Relaxed structures: MgZr3Ru4

In MgZr3Ru4, a fraction x of the Ru atoms was replaced by Co. Every composition used one cell of 16 atoms with 8 of these sites, and the atoms and the lattice relaxed.

MgZr3Ru4 (C2/m), relaxed in r2SCAN (VASP):
{"group": "C2/m", "cell": {"a": 7.915, "b": 4.574, "c": 7.826, "beta": 109.76}, "sites": [["Mg", "2a", 0, 0, 0], ["Ru", "4i", 0.1223, 0.5, 0.8669], ["Ru", "4i", 0.126, 0, 0.3777], ["Zr", "2d", 0, 0.5, 0.5], ["Zr", "4i", 0.2449, 0.5, 0.2345]]}

MgZr3Ru4 (C2/m), relaxed in PBEsol (VASP):
{"group": "C2/m", "cell": {"a": 7.858, "b": 4.541, "c": 7.769, "beta": 109.74}, "sites": [["Mg", "2a", 0, 0, 0], ["Ru", "4i", 0.1221, 0.5, 0.8663], ["Ru", "4i", 0.1261, 0, 0.3782], ["Zr", "2d", 0, 0.5, 0.5], ["Zr", "4i", 0.2451, 0.5, 0.2351]]}

Mg2Zr6Co3Ru5 (Pm), relaxed in PBEsol (VASP):
{"group": "Pm", "cell": {"a": 7.741, "b": 4.477, "c": 7.751, "beta": 109.44}, "sites": [["Co", "1a", 0.1334, 0, 0.3783], ["Co", "1b", 0.1346, 0.5, 0.8776], ["Co", "1b", 0.6177, 0.5, 0.3724], ["Mg", "1a", 0.0025, 0, 0.0012], ["Mg", "1b", 0.9997, 0.5, 0.4996], ["Ru", "1a", 0.3792, 0, 0.1283], ["Ru", "1a", 0.6207, 0, 0.8738], ["Ru", "1a", 0.8664, 0, 0.6213], ["Ru", "1b", 0.3788, 0.5, 0.6243], ["Ru", "1b", 0.8672, 0.5, 0.1233], ["Zr", "1a", 0.2344, 0, 0.7438], ["Zr", "1a", 0.5003, 0, 0.498], ["Zr", "1a", 0.7662, 0, 0.2558], ["Zr", "1b", 0.2341, 0.5, 0.2457], ["Zr", "1b", 0.499, 0.5, 0.0016], ["Zr", "1b", 0.7659, 0.5, 0.7549]]}

Mg2Zr6Co5Ru3 (Pm), spin-polarized, relaxed in PBEsol (VASP):
{"group": "Pm", "cell": {"a": 7.689, "b": 4.445, "c": 7.691, "beta": 109.52}, "sites": [["Co", "1a", 0.1386, 0, 0.378], ["Co", "1a", 0.3827, 0, 0.1285], ["Co", "1a", 0.8639, 0, 0.6228], ["Co", "1b", 0.3827, 0.5, 0.6268], ["Co", "1b", 0.8636, 0.5, 0.1204], ["Mg", "1a", 0.0029, 0, 0.003], ["Mg", "1b", 0.0017, 0.5, 0.4987], ["Ru", "1a", 0.618, 0, 0.8731], ["Ru", "1b", 0.1336, 0.5, 0.8782], ["Ru", "1b", 0.6199, 0.5, 0.3732], ["Zr", "1a", 0.2326, 0, 0.7384], ["Zr", "1a", 0.4968, 0, 0.4972], ["Zr", "1a", 0.7711, 0, 0.2571], ["Zr", "1b", 0.2309, 0.5, 0.2487], ["Zr", "1b", 0.4974, 0.5, 0.0007], ["Zr", "1b", 0.7636, 0.5, 0.755]]}

MgZr3Co3Ru (Cm), spin-polarized, relaxed in r2SCAN (VASP):
{"group": "Cm", "cell": {"a": 7.755, "b": 4.479, "c": 7.788, "beta": 109.39}, "sites": [["Co", "2a", 0.1216, 0.5, 0.8647], ["Co", "2a", 0.1267, 0, 0.38], ["Co", "2a", 0.3787, 0, 0.1363], ["Mg", "2a", 0.0011, 0, 0.0033], ["Ru", "2a", 0.3732, 0.5, 0.6195], ["Zr", "2a", 0.2435, 0.5, 0.2301], ["Zr", "2a", 0.2563, 0, 0.7692], ["Zr", "2a", 0.499, 0, 0.4969]]}

MgZr3Co3Ru (Cm), spin-polarized, relaxed in PBEsol (VASP):
{"group": "Cm", "cell": {"a": 7.661, "b": 4.427, "c": 7.659, "beta": 109.48}, "sites": [["Co", "2a", 0.1208, 0.5, 0.8621], ["Co", "2a", 0.1273, 0, 0.3819], ["Co", "2a", 0.3791, 0, 0.1378], ["Mg", "2a", 0.0014, 0, 0.0043], ["Ru", "2a", 0.3731, 0.5, 0.6191], ["Zr", "2a", 0.243, 0.5, 0.229], ["Zr", "2a", 0.2567, 0, 0.7703], ["Zr", "2a", 0.4985, 0, 0.4955]]}

MgZr3Co4 (C2/m), spin-polarized, relaxed in r2SCAN (VASP):
{"group": "C2/m", "cell": {"a": 7.723, "b": 4.451, "c": 7.737, "beta": 109.5}, "sites": [["Co", "4i", 0.1218, 0.5, 0.8656], ["Co", "4i", 0.1275, 0, 0.3824], ["Mg", "2a", 0, 0, 0], ["Zr", "2d", 0, 0.5, 0.5], ["Zr", "4i", 0.2444, 0.5, 0.2334]]}

MgZr3Co4 (C2/m), spin-polarized, relaxed in PBEsol (VASP):
{"group": "C2/m", "cell": {"a": 7.61, "b": 4.394, "c": 7.6, "beta": 109.46}, "sites": [["Co", "4i", 0.1208, 0.5, 0.8629], ["Co", "4i", 0.1283, 0, 0.3849], ["Mg", "2a", 0, 0, 0], ["Zr", "2d", 0, 0.5, 0.5], ["Zr", "4i", 0.2446, 0.5, 0.2334]]}
